Relaxed structures: TaNbO5

Hydrostatic pressure was applied to TaNbO5. The atoms and the lattice relaxed at each pressure.

TaNbO5 (Immm), relaxed in PBE:
{"group": "Immm", "cell": {"a": 3.861, "b": 7.767, "c": 13.158}, "sites": [["Nb", "4i", 0, 0, 0.355], ["O", "2b", 0, 0.5, 0.5], ["O", "2c", 0, 0, 0.5], ["O", "4i", 0, 0, 0.1824], ["O", "4j", 0, 0.5, 0.187], ["O", "8l", 0, 0.2485, 0.3516], ["Ta", "4j", 0, 0.5, 0.3545]]}

TaNbO5 (started in Immm), at 1.5 GPa, relaxed in PBE:
{"group": "C2/m", "cell": {"a": 13.672, "b": 7.752, "c": 3.851, "beta": 106.29}, "sites": [["Nb", "4i", 0.1451, 0.5, 0.645], ["O", "2c", 0, 0, 0.5], ["O", "2d", 0, 0.5, 0.5], ["O", "4i", 0.1825, 0, 0.1829], ["O", "4i", 0.1868, 0.5, 0.1872], ["O", "8j", 0.1486, 0.2515, 0.6498], ["Ta", "4i", 0.1456, 0, 0.6458]]}

TaNbO5 (started in Immm), at 3 GPa, relaxed in PBE:
{"group": "C2/m", "cell": {"a": 13.635, "b": 7.738, "c": 3.841, "beta": 106.26}, "sites": [["Nb", "4i", 0.1451, 0.5, 0.645], ["O", "2c", 0, 0, 0.5], ["O", "2d", 0, 0.5, 0.5], ["O", "4i", 0.1826, 0, 0.1832], ["O", "4i", 0.1867, 0.5, 0.1872], ["O", "8j", 0.1488, 0.2514, 0.6505], ["Ta", "4i", 0.1456, 0, 0.646]]}

TaNbO5 (started in Immm), at 4.5 GPa, relaxed in PBE:
{"group": "C2/m", "cell": {"a": 13.597, "b": 7.723, "c": 3.832, "beta": 106.22}, "sites": [["Nb", "4i", 0.1452, 0.5, 0.6451], ["O", "2c", 0, 0, 0.5], ["O", "2d", 0, 0.5, 0.5], ["O", "4i", 0.1826, 0, 0.1835], ["O", "4i", 0.1866, 0.5, 0.1872], ["O", "8j", 0.149, 0.2514, 0.6516], ["Ta", "4i", 0.1457, 0, 0.6463]]}
